Relaxed structures: La7Bi2SbN2

One point defect at a time was put into La7Bi2SbN2: La vacancy (site 1 of 3); La vacancy (site 3 of 3); O interstitial. The perfect cell has 24 atoms. Its lattice was held, and the atoms relaxed.

La7Bi2SbN2 (I4/mmm), relaxed in r2SCAN+D4:
{"group": "I4/mmm", "cell": {"a": 5.034, "c": 26.898}, "sites": [["Bi", "4e", 0, 0, 0.3183], ["La", "2a", 0, 0, 0], ["La", "4e", 0, 0, 0.191], ["La", "8g", 0, 0.5, 0.0887], ["N", "4e", 0, 0, 0.1008], ["Sb", "2b", 0, 0, 0.5]]}

A neutral La vacancy (site 1 of 3) in La7Bi2SbN2 (I4/mmm), 24-atom cell, relaxed in r2SCAN:
{"group": "Cmmm", "cell": {"a": 7.143, "b": 26.974, "c": 7.143}, "sites": [["Bi", "4i", 0, 0.3219, 0], ["Bi", "4j", 0, 0.1797, 0.5], ["La", "2c", 0, 0.5, 0.5], ["La", "4i", 0, 0.1924, 0], ["La", "4j", 0, 0.3116, 0.5], ["La", "16r", 0.2457, 0.0846, 0.2461], ["N", "4i", 0, 0.1088, 0], ["N", "4j", 0, 0.3978, 0.5], ["Sb", "2b", 0, 0.5, 0], ["Sb", "2d", 0, 0, 0.5]]}

A neutral La vacancy (site 1 of 3) in La7Bi2SbN2 (I4/mmm), 24-atom cell, relaxed in PBEsol:
{"group": "Cmmm", "cell": {"a": 7.046, "b": 26.603, "c": 7.046}, "sites": [["Bi", "4i", 0, 0.3225, 0], ["Bi", "4j", 0, 0.1794, 0.5], ["La", "2c", 0, 0.5, 0.5], ["La", "4i", 0, 0.1936, 0], ["La", "4j", 0, 0.3109, 0.5], ["La", "16r", 0.2451, 0.0845, 0.2456], ["N", "4i", 0, 0.1089, 0], ["N", "4j", 0, 0.3989, 0.5], ["Sb", "2b", 0, 0.5, 0], ["Sb", "2d", 0, 0, 0.5]]}

A neutral La vacancy (site 1 of 3) in La7Bi2SbN2 (I4/mmm), 24-atom cell, relaxed in r2SCAN+D4:
{"group": "Cmmm", "cell": {"a": 7.119, "b": 26.898, "c": 7.119}, "sites": [["Bi", "4i", 0, 0.3218, 0], ["Bi", "4j", 0, 0.1799, 0.5], ["La", "2c", 0, 0.5, 0.5], ["La", "4i", 0, 0.1927, 0], ["La", "4j", 0, 0.3112, 0.5], ["La", "16r", 0.2456, 0.0846, 0.246], ["N", "4i", 0, 0.1088, 0], ["N", "4j", 0, 0.3978, 0.5], ["Sb", "2b", 0, 0.5, 0], ["Sb", "2d", 0, 0, 0.5]]}

A neutral La vacancy (site 3 of 3) in La7Bi2SbN2 (I4/mmm), 24-atom cell, relaxed in r2SCAN:
23
Lattice="-5.0508 -5.0508 0 -5.0508 5.0508 0 2.5254 -2.5254 -13.4872" pbc="T T T"
La -2.526 -7.323 -13.401
La -2.525 -2.779 -13.401
La -5.051 -2.525 -11.054
La 0 -2.525 -11.053
La -2.525 0 -11.124
N -2.524 -2.419 -10.779
N -2.527 2.419 -10.779
Bi -4.964 -0.002 -8.583
Bi -0.087 0.002 -8.583
La -2.525 -2.728 -8.462
La -7.577 -2.322 -8.462
La -5.027 0 -5.15
La -0.023 0 -5.15
Bi -2.512 -2.53 -4.919
Bi -2.539 2.53 -4.919
N -5.051 0.008 -2.649
N 0 -0.008 -2.649
La -5.051 -2.525 -2.485
La -7.576 0 -2.37
La -2.525 0 -2.358
La -5.051 2.525 -2.413
Sb -7.472 2.524 -0.005
Sb -2.63 2.527 -0.005

A neutral La vacancy (site 3 of 3) in La7Bi2SbN2 (I4/mmm), 24-atom cell, relaxed in PBEsol:
23
Lattice="-4.9822 -4.9822 0 -4.9822 4.9822 0 2.4911 -2.4911 -13.3016" pbc="T T T"
La -2.492 -7.357 -13.229
La -2.491 -2.607 -13.229
La -2.491 0 -10.987
La -4.982 -2.491 -10.899
La 0 -2.491 -10.896
N -2.491 -2.397 -10.61
N -2.492 2.397 -10.61
Bi -4.886 -0.001 -8.466
Bi -0.096 0.001 -8.466
La -2.492 -2.675 -8.319
La -7.473 -2.307 -8.319
La -4.966 0.001 -5.088
La -0.017 -0.001 -5.088
Bi -2.479 -2.491 -4.847
Bi -2.503 2.491 -4.847
N -4.983 0.006 -2.614
N 0.001 -0.006 -2.614
La -4.982 -2.491 -2.453
La -7.473 0 -2.351
La -4.982 2.491 -2.386
La -2.491 0 -2.345
Sb -7.411 2.491 -0.006
Sb -2.553 2.492 -0.006

A neutral La vacancy (site 3 of 3) in La7Bi2SbN2 (I4/mmm), 24-atom cell, relaxed in r2SCAN+D4:
23
Lattice="-5.0339 -5.0339 0 -5.0339 5.0339 0 2.517 -2.517 -13.4488" pbc="T T T"
La -2.517 -7.286 -13.357
La -2.517 -2.782 -13.357
La -2.517 0 -11.092
La -5.034 -2.517 -11.022
La 0 -2.517 -11.021
N -2.516 -2.417 -10.752
N -2.518 2.417 -10.752
Bi -4.945 -0.002 -8.558
Bi -0.089 0.002 -8.558
La -2.517 -2.722 -8.432
La -7.551 -2.312 -8.432
La -5.012 -0.001 -5.143
La -0.022 0.001 -5.143
Bi -2.504 -2.521 -4.909
Bi -2.53 2.521 -4.909
N -5.034 0.008 -2.642
N 0 -0.008 -2.642
La -5.034 -2.517 -2.473
La -7.551 0 -2.362
La -2.517 0 -2.352
La -5.034 2.517 -2.407
Sb -7.445 2.516 -0.004
Sb -2.623 2.518 -0.004

A neutral O interstitial in La7Bi2SbN2 (I4/mmm), 24-atom cell, relaxed in r2SCAN:
{"group": "C222", "cell": {"a": 7.143, "b": 26.974, "c": 7.143}, "sites": [["Bi", "8l", 0.2282, 0.4292, 0.2293], ["La", "4g", 0, 0.1575, 0], ["La", "4g", 0, 0.3427, 0], ["La", "4h", 0, 0.1638, 0.5], ["La", "4h", 0, 0.34, 0.5], ["La", "4k", 0.25, 0.25, 0.7343], ["La", "8l", 0.2024, 0.052, 0.6998], ["N", "8l", 0.2441, 0.1493, 0.7456], ["O", "2d", 0, 0, 0.5], ["Sb", "4k", 0.25, 0.25, 0.2402]]}

A neutral O interstitial in La7Bi2SbN2 (I4/mmm), 24-atom cell, relaxed in PBEsol:
{"group": "C222", "cell": {"a": 7.046, "b": 26.603, "c": 7.046}, "sites": [["Bi", "8l", 0.2272, 0.4291, 0.2282], ["La", "4g", 0, 0.1581, 0], ["La", "4g", 0, 0.3415, 0], ["La", "4h", 0, 0.1632, 0.5], ["La", "4h", 0, 0.3405, 0.5], ["La", "4k", 0.25, 0.25, 0.7402], ["La", "8l", 0.2039, 0.052, 0.7024], ["N", "8l", 0.245, 0.1494, 0.7454], ["O", "2d", 0, 0, 0.5], ["Sb", "4k", 0.25, 0.25, 0.2434]]}

A neutral O interstitial in La7Bi2SbN2 (I4/mmm), 24-atom cell, relaxed in r2SCAN+D4:
{"group": "C222", "cell": {"a": 7.119, "b": 26.898, "c": 7.119}, "sites": [["Bi", "8l", 0.2277, 0.4293, 0.2287], ["La", "4g", 0, 0.1576, 0], ["La", "4g", 0, 0.3425, 0], ["La", "4h", 0, 0.1638, 0.5], ["La", "4h", 0, 0.34, 0.5], ["La", "4k", 0.25, 0.25, 0.734], ["La", "8l", 0.2032, 0.0519, 0.7007], ["N", "8l", 0.2442, 0.1492, 0.7457], ["O", "2d", 0, 0, 0.5], ["Sb", "4k", 0.25, 0.25, 0.2402]]}
